Orthorhombic Sc3Ir3Co3AlIn2 from first principles

Sc3Ir3Co3AlIn2 was built from HfIrCoAl (F-43m) by replacing Hf by Sc, then replacing 66.7% of the Al by In in an ordered pattern.

How was it computed?
We optimised the atoms and lattice with plane-wave r2SCAN, keeping the symmetry. For comparison we relaxed it with the hybrid HSE12s and PBEsol.

Computing times, on virtual CPUs of a shared AMD EPYC server
Method | k-points | One run
r2SCAN | 7×7×7 | 3.1 min on 1 CPU
PBEsol | 7×7×7 | 1.8 min on 1 CPU
HSE12s | 7×7×7 | 2.3 min on 12 CPUs
One run is the wall time to compute the 12-atom cell from scratch, at fixed geometry with those k-points, plus any analysis of its bands, orbitals and charges, which differs between methods.

The properties listed below are for a state with no moment on Co. HSE12s tends to make a metal's bands too wide and its moments too large, so a GGA is often nearer to measurement. HSE12s is a refit of the screened hybrid HSE06, with more exact exchange of half the range. The density of states is a broadened average over interpolated bands, and can be 20% or more from the value at the Fermi level itself.

Where are the atoms?
data_Sc3Ir3Co3AlIn2
_symmetry_space_group_name_H-M 'Imm2'
_symmetry_Int_Tables_number 44
_cell_length_a 4.406
_cell_length_b 13.221
_cell_length_c 6.25
_cell_angle_alpha 90
_cell_angle_beta 90
_cell_angle_gamma 90
loop_
_atom_site_label
_atom_site_fract_x
_atom_site_fract_y
_atom_site_fract_z
In1 0 0.1652 0.4998
Al1 0 0.5 0.4999
Co1 0 0.3387 0.7413
Co2 0 0 0.7655
Sc1 0 0.169 0.0017
Sc2 0.5 0 0.4965
Ir1 0 0.34 0.2601
Ir2 0 0 0.2322

What does the calculation predict?
Property | r2SCAN | HSE12s | PBEsol
Formation energy (eV/atom) | −0.573 | n/a | −0.553
Volume per atom (Å³) | 15.17 | 15.07 | 14.91
Bulk modulus (GPa) | n/a | n/a | 175
Density of states within 0.4 eV of E_F (states/eV per atom) | 0.37 | 0.22 | 0.42
Shear modulus (GPa) | n/a | n/a | 83
Debye temperature from elasticity (K) | n/a | n/a | 377

It has no band gap in r2SCAN. It has none in HSE12s either.

What is known of its stability?
At 0 K, r2SCAN finds no imaginary vibration at the zone centre.